Pt2BeAg (Fm-3m)

This crystal was built from Co2MnGa (Fm-3m) by replacing Co by Pt, then replacing Mn by Be, then replacing Ga by Ag.

Method
PBEsol: plane-wave DFT (VASP), gave the structure
SevenNet-0: machine-learned potential, relaxed for itself
r2SCAN: meta-GGA DFT (VASP), relaxed for itself
PBE: plane-wave DFT (GPAW), relaxed for itself

Computing times, on virtual CPUs of a shared server
Method | k-points | One run
PBEsol (VASP) | 11×11×11 | not given
PBE (GPAW) | 11×11×11 | 44 s on 2 CPUs
r2SCAN (VASP) | 11×11×11 | not given
SevenNet-0 | n/a | under 1 s on 1 CPU
One run is the wall time to compute the 4-atom cell from scratch, at fixed geometry with those k-points, plus any analysis of its bands, orbitals and charges, which differs between methods.

A machine-learned potential finds that this structure, once disturbed, distorts and gains at least 172 meV per atom. The density of states is a broadened average over interpolated bands, and can be 20% or more from the value at the Fermi level itself. The orbitals' densities at the program's own Fermi level add up to more than the PBEsol density of states. Two such values in three are over 10% too low, and some by half. The Fermi velocity is from interpolated bands, which at times puts it 10 to 20% too low.

Structure
The crystal is cubic (Fm-3m). Its primitive cell in fractional coordinates:
a, b, c = 4.287, 4.287, 4.287 Å; α, β, γ = 60°, 60°, 60°
Be 0.5 0.5 0.5
Pt 0.25 0.25 0.25
Pt 0.75 0.75 0.75
Ag 0 0 0

Stability
At 0 K, PBEsol finds no imaginary vibration at the zone centre, though SevenNet-0 finds it unstable against strain.

Properties
Formation energy (eV/atom): PBEsol gives −0.095, SevenNet-0 gives −0.112, r2SCAN gives −0.092, PBE gives −0.078
Volume per atom (Å³): PBEsol gives 13.93, SevenNet-0 gives 14.81, r2SCAN gives 14.22, PBE gives 14.51
Density of states at E_F (states/eV per atom): PBEsol gives 0.18, r2SCAN gives 0.16, PBE gives 0.18
Highest phonon at Γ (cm⁻¹): PBEsol gives 232, SevenNet-0 gives 221
Mean Fermi velocity (10⁵ m/s): PBEsol gives 9.7, r2SCAN gives 10.8, PBE gives 10.0

It has no band gap in PBEsol.